Relaxed structures: MgSn5Se6

Shear strain was applied to MgSn5Se6 between [100] and [010]. The strain is the decrease of the right angle between them, in hundredths of a radian. Indices refer to the conventional cell of the ordered crystal (C2/m). On the cubic axes of the simpler crystal in which Mg and Sn aren't told apart, [010] is of the type <110> and [100] is of the type <211>. Only the atoms relaxed in the strained cells.

MgSn5Se6 (C2/m), relaxed in SOGGA (VASP):
{"group": "C2/m", "cell": {"a": 7.184, "b": 12.412, "c": 7.183, "beta": 109.5}, "sites": [["Mg", "2a", 0, 0, 0], ["Se", "4i", 0.2373, 0, 0.7558], ["Se", "8j", 0.2378, 0.1581, 0.2381], ["Sn", "2d", 0, 0.5, 0.5], ["Sn", "4g", 0, 0.3312, 0], ["Sn", "4h", 0, 0.1649, 0.5]]}

MgSn5Se6 (C2/m), +1.8% shear strain between [100] and [010], relaxed in HSE06 (VASP):
{"group": "P-1", "cell": {"a": 7.214, "b": 7.31, "c": 7.312, "alpha": 70.66, "beta": 80.64, "gamma": 60.6}, "sites": [["Mg", "1a", 0, 0, 0], ["Se", "2i", 0.0001, 0.7655, 0.749], ["Se", "2i", 0.3106, 0.0817, 0.7717], ["Se", "2i", 0.3112, 0.6155, 0.2369], ["Sn", "1g", 0, 0.5, 0.5], ["Sn", "2i", 0.3187, 0.84, 0.495], ["Sn", "2i", 0.3472, 0.3221, 0.9984]]}

MgSn5Se6 (C2/m), +1.8% shear strain between [100] and [010], relaxed in PBEsol (GPAW):
{"group": "P-1", "cell": {"a": 7.14, "b": 7.211, "c": 7.223, "alpha": 70.54, "beta": 80.62, "gamma": 60.71}, "sites": [["Mg", "1a", 0, 0, 0], ["Se", "2i", 0.0003, 0.7628, 0.7551], ["Se", "2i", 0.3148, 0.0798, 0.7635], ["Se", "2i", 0.3167, 0.604, 0.2386], ["Sn", "1g", 0, 0.5, 0.5], ["Sn", "2i", 0.3282, 0.8364, 0.4992], ["Sn", "2i", 0.3386, 0.3304, 0.0001]]}

MgSn5Se6 (C2/m), +1.8% shear strain between [100] and [010], relaxed in r2SCAN (VASP):
{"group": "P-1", "cell": {"a": 7.224, "b": 7.317, "c": 7.318, "alpha": 70.67, "beta": 80.65, "gamma": 60.61}, "sites": [["Mg", "1a", 0, 0, 0], ["Se", "2i", 0.0002, 0.2343, 0.2501], ["Se", "2i", 0.3105, 0.0799, 0.7703], ["Se", "2i", 0.3112, 0.6138, 0.2351], ["Sn", "1g", 0, 0.5, 0.5], ["Sn", "2i", 0.3194, 0.8405, 0.4971], ["Sn", "2i", 0.3469, 0.3241, 0.9995]]}

MgSn5Se6 (C2/m), +1.8% shear strain between [100] and [010], relaxed in SOGGA (VASP):
{"group": "P-1", "cell": {"a": 7.115, "b": 7.182, "c": 7.185, "alpha": 70.49, "beta": 60.71, "gamma": 80.6}, "sites": [["Mg", "1a", 0, 0, 0], ["Se", "2i", 0.0004, 0.7558, 0.7625], ["Se", "2i", 0.3154, 0.7627, 0.08], ["Se", "2i", 0.3174, 0.2392, 0.6031], ["Sn", "1g", 0, 0.5, 0.5], ["Sn", "2i", 0.3297, 0.4993, 0.8358], ["Sn", "2i", 0.3375, 0.0003, 0.3311]]}

MgSn5Se6 (C2/m), +3.6% shear strain between [100] and [010], relaxed in HSE06 (VASP):
{"group": "P-1", "cell": {"a": 7.157, "b": 7.311, "c": 7.312, "alpha": 70.66, "beta": 80.87, "gamma": 61.37}, "sites": [["Mg", "1a", 0, 0, 0], ["Se", "2i", 0.0001, 0.2345, 0.2505], ["Se", "2i", 0.3091, 0.085, 0.7747], ["Se", "2i", 0.31, 0.6193, 0.2397], ["Sn", "1g", 0, 0.5, 0.5], ["Sn", "2i", 0.3189, 0.8405, 0.4922], ["Sn", "2i", 0.3473, 0.3198, 0.9982]]}

MgSn5Se6 (C2/m), +3.6% shear strain between [100] and [010], relaxed in PBEsol (GPAW):
{"group": "P-1", "cell": {"a": 7.084, "b": 7.212, "c": 7.223, "alpha": 70.54, "beta": 80.85, "gamma": 61.49}, "sites": [["Mg", "1a", 0, 0, 0], ["Se", "2i", 0.0005, 0.7626, 0.7551], ["Se", "2i", 0.3139, 0.0802, 0.7645], ["Se", "2i", 0.3177, 0.6034, 0.2398], ["Sn", "1g", 0, 0.5, 0.5], ["Sn", "2i", 0.3281, 0.8369, 0.4984], ["Sn", "2i", 0.3387, 0.33, 0.0003]]}

MgSn5Se6 (C2/m), +3.6% shear strain between [100] and [010], relaxed in r2SCAN (VASP):
{"group": "P-1", "cell": {"a": 7.167, "b": 7.318, "c": 7.318, "alpha": 70.66, "beta": 80.88, "gamma": 61.39}, "sites": [["Mg", "1a", 0, 0, 0], ["Se", "2i", 0, 0.2345, 0.25], ["Se", "2i", 0.3089, 0.0851, 0.7747], ["Se", "2i", 0.31, 0.6193, 0.2396], ["Sn", "1g", 0, 0.5, 0.5], ["Sn", "2i", 0.3196, 0.8405, 0.4926], ["Sn", "2i", 0.3471, 0.3204, 0.9986]]}

MgSn5Se6 (C2/m), +3.6% shear strain between [100] and [010], relaxed in SOGGA (VASP):
{"group": "P-1", "cell": {"a": 7.059, "b": 7.182, "c": 7.185, "alpha": 70.49, "beta": 61.49, "gamma": 80.83}, "sites": [["Mg", "1a", 0, 0, 0], ["Se", "2i", 0.0008, 0.7559, 0.7622], ["Se", "2i", 0.3143, 0.7638, 0.0805], ["Se", "2i", 0.3183, 0.2403, 0.6025], ["Sn", "1g", 0, 0.5, 0.5], ["Sn", "2i", 0.3296, 0.4985, 0.8364], ["Sn", "2i", 0.3377, 0.0004, 0.3308]]}

MgSn5Se6 (C2/m), +5.4% shear strain between [100] and [010], relaxed in HSE06 (VASP):
{"group": "P-1", "cell": {"a": 7.101, "b": 7.312, "c": 7.312, "alpha": 70.66, "beta": 62.15, "gamma": 81.1}, "sites": [["Mg", "1a", 0, 0, 0], ["Se", "2i", 0.0006, 0.2508, 0.2342], ["Se", "2i", 0.3078, 0.7769, 0.0874], ["Se", "2i", 0.3087, 0.2416, 0.6224], ["Sn", "1g", 0, 0.5, 0.5], ["Sn", "2i", 0.3184, 0.4904, 0.8421], ["Sn", "2i", 0.3486, 0.9989, 0.3178]]}

MgSn5Se6 (C2/m), +5.4% shear strain between [100] and [010], relaxed in PBEsol (GPAW):
{"group": "P-1", "cell": {"a": 7.029, "b": 7.213, "c": 7.223, "alpha": 70.53, "beta": 81.08, "gamma": 62.27}, "sites": [["Mg", "1a", 0, 0, 0], ["Se", "2i", 0.0007, 0.7625, 0.755], ["Se", "2i", 0.3129, 0.0807, 0.7655], ["Se", "2i", 0.3185, 0.6029, 0.241], ["Sn", "1g", 0, 0.5, 0.5], ["Sn", "2i", 0.3281, 0.8375, 0.4975], ["Sn", "2i", 0.339, 0.3295, 0.0005]]}

MgSn5Se6 (C2/m), +5.4% shear strain between [100] and [010], relaxed in r2SCAN (VASP):
{"group": "P-1", "cell": {"a": 7.111, "b": 7.318, "c": 7.319, "alpha": 70.66, "beta": 62.17, "gamma": 81.11}, "sites": [["Mg", "1a", 0, 0, 0], ["Se", "2i", 0.0005, 0.2502, 0.2342], ["Se", "2i", 0.3075, 0.777, 0.0879], ["Se", "2i", 0.3088, 0.2417, 0.6226], ["Sn", "1g", 0, 0.5, 0.5], ["Sn", "2i", 0.3192, 0.4907, 0.842], ["Sn", "2i", 0.3483, 0.9994, 0.3184]]}

MgSn5Se6 (C2/m), +5.4% shear strain between [100] and [010], relaxed in SOGGA (VASP):
{"group": "P-1", "cell": {"a": 7.004, "b": 7.182, "c": 7.187, "alpha": 70.49, "beta": 62.27, "gamma": 81.06}, "sites": [["Mg", "1a", 0, 0, 0], ["Se", "2i", 0.001, 0.7558, 0.7621], ["Se", "2i", 0.3134, 0.7648, 0.0809], ["Se", "2i", 0.3193, 0.2415, 0.6018], ["Sn", "1g", 0, 0.5, 0.5], ["Sn", "2i", 0.3296, 0.4977, 0.837], ["Sn", "2i", 0.3379, 0.0007, 0.3305]]}
